Relaxed structures: Ta4FeP

In Ta4FeP, one Ta atom in 16 was replaced by Nb or W. All runs used one cell of 24 atoms, in which the atoms and the lattice relaxed.

Ta4FeP (P4/mcc), relaxed in r2SCAN+SOC:
{"group": "P4/mcc", "cell": {"a": 6.068, "c": 5.074}, "sites": [["Fe", "2a", 0, 0, 0.25], ["P", "2c", 0.5, 0.5, 0.25], ["Ta", "8m", 0.1571, 0.3299, 0]]}

Ta4FeP (P4/mcc), relaxed in HSE06:
{"group": "P4/mcc", "cell": {"a": 6.046, "c": 5.105}, "sites": [["Fe", "2a", 0, 0, 0.25], ["P", "2c", 0.5, 0.5, 0.25], ["Ta", "8m", 0.1564, 0.3273, 0]]}

Ta4FeP (P4/mcc), relaxed in HSEsol:
{"group": "P4/mcc", "cell": {"a": 6.01, "c": 5.066}, "sites": [["Fe", "2a", 0, 0, 0.25], ["P", "2c", 0.5, 0.5, 0.25], ["Ta", "8m", 0.1564, 0.3274, 0]]}

Nb substituting for Ta in Ta4FeP (P4/mcc), 1 in 16, relaxed in r2SCAN:
24
Lattice="6.0752 0.0034 5.0748 0.0034 6.073 5.0748 -0.0034 -6.073 5.0748" pbc="T T T"
Ta 0.948 -2 2.529
Ta 2.001 0.952 2.534
Fe 0.001 0.001 3.806
Nb 0.957 -4.063 5.075
Ta 2.002 -0.947 5.075
Ta 4.068 0.949 5.075
Ta 0.951 2 5.075
P 3.035 -3.031 6.342
Fe 0.001 0.001 6.343
Fe 6.072 0.002 6.343
P 3.041 3.035 6.345
Ta 0.948 -2 7.621
Ta 4.074 -0.948 7.615
Ta 2.001 0.952 7.615
Ta 5.121 2.004 7.618
P 3.037 -3.038 8.88
P 3.038 3.042 8.882
Ta 5.13 -2.003 10.15
Ta 2.007 -0.954 10.15
Ta 4.074 0.951 10.15
Ta 5.127 4.076 10.15
Ta 4.074 -0.948 12.685
Ta 5.121 2.004 12.681
Fe 6.072 0.002 13.956

Nb substituting for Ta in Ta4FeP (P4/mcc), 1 in 16, relaxed in PBEsol:
24
Lattice="6.05 0.0026 5.0297 0.0026 6.0476 5.0297 -0.0026 -6.0476 5.0297" pbc="T T T"
Ta 0.949 -1.998 2.507
Ta 1.999 0.952 2.511
Fe 0.001 -0.001 3.772
Nb 0.959 -4.04 5.03
Ta 2.001 -0.948 5.03
Ta 4.044 0.95 5.03
Ta 0.951 1.997 5.03
P 3.022 -3.019 6.285
Fe 0.001 -0.001 6.287
Fe 6.048 0.004 6.286
P 3.027 3.023 6.288
Ta 4.051 -0.949 7.547
Ta 1.999 0.952 7.548
Ta 5.095 2.001 7.55
Ta 0.949 -1.998 7.553
P 3.025 -3.025 8.801
P 3.024 3.028 8.804
Ta 5.106 -2.003 10.059
Ta 2.003 -0.953 10.059
Ta 4.052 0.95 10.059
Ta 5.1 4.052 10.059
Ta 4.051 -0.949 12.572
Ta 5.095 2.001 12.569
Fe 6.048 0.004 13.833

Nb substituting for Ta in Ta4FeP (P4/mcc), 1 in 16, relaxed in HSE06:
24
Lattice="6.0473 0.0025 5.1049 0.0025 6.0461 5.1049 -0.0025 -6.0461 5.1049" pbc="T T T"
Ta 0.943 -1.976 2.544
Ta 1.978 0.948 2.543
Fe 0.003 0.008 3.83
Nb 0.959 -4.051 5.105
Ta 1.973 -0.941 5.105
Ta 4.07 0.944 5.105
Ta 0.942 1.971 5.105
P 3.022 -3.017 6.377
Fe 0.003 0.008 6.38
Fe 6.043 -0.008 6.382
P 3.023 3.018 6.384
Ta 0.943 -1.976 7.666
Ta 4.068 -0.944 7.661
Ta 1.978 0.948 7.667
Ta 5.097 1.982 7.66
P 3.021 -3.028 8.931
P 3.025 3.029 8.937
Ta 5.106 -1.985 10.21
Ta 1.991 -0.951 10.21
Ta 4.066 0.947 10.21
Ta 5.106 4.075 10.21
Ta 4.068 -0.944 12.759
Ta 5.097 1.982 12.759
Fe 6.043 -0.008 14.038

Nb substituting for Ta in Ta4FeP (P4/mcc), 1 in 16, relaxed in HSEsol:
24
Lattice="6.0109 0.0024 5.0662 0.0024 6.0097 5.0662 -0.0024 -6.0097 5.0662" pbc="T T T"
Ta 0.937 -1.965 2.525
Ta 1.966 0.942 2.525
Fe 0.003 0.007 3.8
Nb 0.952 -4.029 5.066
Ta 1.963 -0.935 5.066
Ta 4.044 0.937 5.066
Ta 0.937 1.961 5.066
P 3.004 -2.999 6.329
Fe 0.003 0.007 6.332
Fe 6.007 -0.006 6.333
P 3.005 3.001 6.335
Ta 0.937 -1.965 7.608
Ta 4.043 -0.938 7.602
Ta 1.966 0.942 7.608
Ta 5.067 1.97 7.602
P 3.003 -3.009 8.863
P 3.006 3.011 8.87
Ta 5.075 -1.973 10.132
Ta 1.978 -0.944 10.132
Ta 4.042 0.94 10.132
Ta 5.075 4.049 10.132
Ta 4.043 -0.938 12.663
Ta 5.067 1.97 12.662
Fe 6.007 -0.006 13.931

W substituting for Ta in Ta4FeP (P4/mcc), 1 in 16, relaxed in r2SCAN:
24
Lattice="6.0639 0.0027 5.0537 0.0027 6.0619 5.0537 -0.0027 -6.0619 5.0537" pbc="T T T"
Fe 0.006 0.027 1.257
Ta 0.948 -1.99 2.512
Ta 1.996 0.963 2.513
W 0.968 -4.08 5.054
Ta 1.998 -0.959 5.054
Ta 4.052 0.95 5.054
Ta 0.946 1.995 5.054
P 3.008 -3.039 6.303
P 3.035 3.037 6.314
Ta 0.948 -1.99 7.596
Ta 4.071 -0.947 7.581
Ta 1.996 0.963 7.595
Ta 5.109 2.01 7.577
P 3.032 -3.025 8.847
Fe 6.056 -0.011 8.842
Fe 0.006 0.027 8.851
P 3.01 3.022 8.858
Ta 5.156 -2.034 10.107
Ta 2.009 -0.948 10.107
Ta 4.08 0.946 10.107
Ta 5.103 4.059 10.107
Fe 6.056 -0.011 11.372
Ta 4.071 -0.947 12.634
Ta 5.109 2.01 12.637

W substituting for Ta in Ta4FeP (P4/mcc), 1 in 16, relaxed in PBEsol:
24
Lattice="6.0399 0.0019 5.012 0.0019 6.04 5.012 -0.0019 -6.04 5.012" pbc="T T T"
Fe 0.006 0.026 1.247
Ta 0.947 -1.989 2.494
Ta 1.993 0.962 2.493
W 0.967 -4.062 5.012
Ta 1.995 -0.957 5.012
Ta 4.032 0.951 5.012
Ta 0.946 1.993 5.012
P 2.998 -3.027 6.252
P 3.021 3.026 6.262
Ta 0.947 -1.989 7.53
Ta 4.049 -0.948 7.518
Ta 1.993 0.962 7.531
Ta 5.085 2.007 7.514
P 3.019 -3.014 8.774
Fe 0.006 0.026 8.777
Fe 6.033 -0.01 8.77
P 3 3.013 8.784
Ta 5.13 -2.034 10.024
Ta 2.006 -0.947 10.024
Ta 4.056 0.947 10.024
Ta 5.081 4.039 10.024
Fe 6.033 -0.01 11.278
Ta 4.049 -0.948 12.53
Ta 5.085 2.007 12.534

W substituting for Ta in Ta4FeP (P4/mcc), 1 in 16, relaxed in r2SCAN+SOC:
24
Lattice="6.058 0.0026 5.0551 0.0026 6.0566 5.0551 -0.0026 -6.0566 5.0551" pbc="T T T"
Fe 0.006 0.024 1.257
Ta 0.951 -1.99 2.514
Ta 1.994 0.966 2.513
W 0.971 -4.073 5.055
Ta 1.997 -0.961 5.055
Ta 4.047 0.954 5.055
Ta 0.95 1.996 5.055
P 3.007 -3.036 6.304
P 3.031 3.033 6.316
Ta 0.951 -1.99 7.597
Ta 4.064 -0.95 7.583
Ta 1.994 0.966 7.597
Ta 5.099 2.01 7.58
P 3.029 -3.024 8.849
Fe 6.05 -0.01 8.845
Fe 0.006 0.024 8.854
P 3.009 3.021 8.861
Ta 5.147 -2.035 10.11
Ta 2.01 -0.951 10.11
Ta 4.074 0.949 10.11
Ta 5.096 4.056 10.11
Fe 6.05 -0.01 11.376
Ta 4.064 -0.95 12.637
Ta 5.099 2.01 12.64

W substituting for Ta in Ta4FeP (P4/mcc), 1 in 16, relaxed in HSE06:
24
Lattice="6.0378 0.0021 5.0805 0.0021 6.0359 5.0805 -0.0021 -6.0359 5.0805" pbc="T T T"
Fe 0.005 0.017 1.266
Ta 0.94 -1.965 2.521
Ta 1.973 0.96 2.518
W 0.969 -4.062 5.08
Ta 1.978 -0.954 5.08
Ta 4.051 0.948 5.08
Ta 0.94 1.97 5.08
P 2.995 -3.028 6.334
P 3.02 3.022 6.35
Ta 0.94 -1.965 7.64
Ta 4.066 -0.94 7.617
Ta 1.973 0.96 7.643
Ta 5.086 1.989 7.618
P 3.018 -3.014 8.892
Fe 0.005 0.017 8.895
Fe 6.029 -0.011 8.891
P 2.997 3.008 8.907
Ta 5.136 -2.012 10.161
Ta 1.991 -0.945 10.161
Ta 4.08 0.939 10.161
Ta 5.082 4.052 10.161
Fe 6.029 -0.011 11.43
Ta 4.066 -0.94 12.705
Ta 5.086 1.989 12.704

W substituting for Ta in Ta4FeP (P4/mcc), 1 in 16, relaxed in HSEsol:
24
Lattice="6.0022 0.0015 5.0414 0.0015 6.0009 5.0414 -0.0015 -6.0009 5.0414" pbc="T T T"
Fe 0.006 0.018 1.256
Ta 0.934 -1.955 2.504
Ta 1.962 0.953 2.5
W 0.961 -4.04 5.041
Ta 1.967 -0.947 5.041
Ta 4.027 0.941 5.041
Ta 0.934 1.959 5.041
P 2.978 -3.01 6.285
P 3.002 3.004 6.301
Ta 0.934 -1.955 7.579
Ta 4.041 -0.936 7.558
Ta 1.962 0.953 7.583
Ta 5.057 1.977 7.559
P 3 -2.996 8.823
Fe 0.006 0.018 8.827
Fe 5.993 -0.011 8.822
P 2.98 2.991 8.839
Ta 5.104 -2.001 10.083
Ta 1.979 -0.938 10.083
Ta 4.055 0.933 10.083
Ta 5.053 4.028 10.083
Fe 5.993 -0.011 11.343
Ta 4.041 -0.936 12.607
Ta 5.057 1.977 12.607
